V2HfSi (Fm-3m)

V2HfSi was modelled from Mo2MnSi (Fm-3m; itself made from MnFe2Si by substitution) by replacing Mo by V, then replacing Mn by Hf.

PBEsol: plane-wave DFT (Quantum ESPRESSO), gave the structure
PET-OMat-S: machine-learned potential, relaxed for itself
r2SCAN+rVV10: meta-GGA DFT (VASP), at the PBEsol geometry
PBE: plane-wave DFT (VASP), relaxed for itself

Computing times, on virtual CPUs of a shared server
Method | k-points | One run
PBEsol (Quantum ESPRESSO) | 11×11×11 | 1.7 min on 2 CPUs
PBE (VASP) | 11×11×11 | not given
r2SCAN+rVV10 (VASP) | 11×11×11 | not given
PET-OMat-S | n/a | under 1 s on 1 CPU
One run is the wall time to compute the 4-atom cell from scratch, at fixed geometry with those k-points, plus any analysis of its bands, orbitals and charges, which differs between methods.

The density of states is a broadened average over interpolated bands, and can be 20% or more from the value at the Fermi level itself. The properties listed below are for a state without spin. A further run found that under PBEsol a magnetic state lies lower, so the missing moment comes from the set-up and isn't that functional's prediction. The Fermi velocity is from interpolated bands, which at times puts it 10 to 20% too low.

Property | PBEsol | PET-OMat-S | r2SCAN+rVV10 | PBE
Formation energy (eV/atom) | −0.179 | −0.122 | n/a | n/a
Volume per atom (Å³) | 14.26 | 14.78 | n/a | 14.76
Bulk modulus (GPa) | n/a | 143 | n/a | n/a
Density of states at E_F (states/eV per atom) | 0.95 | n/a | 0.84 | 1.03
Mean Fermi velocity (10⁵ m/s) | 1.9 | n/a | 2.1 | 1.9

It has no band gap in PBEsol, and the states at the Fermi level are mainly V d.

At 0 K, PET-OMat-S finds no imaginary vibration in a supercell of 32 atoms.

Cubic, Fm-3m (No. 225), with a = 6.110 Å
Si 4b (0, 0, 1/2)
Hf 4a (0, 0, 0)
V 8c (1/4, 1/4, 1/4)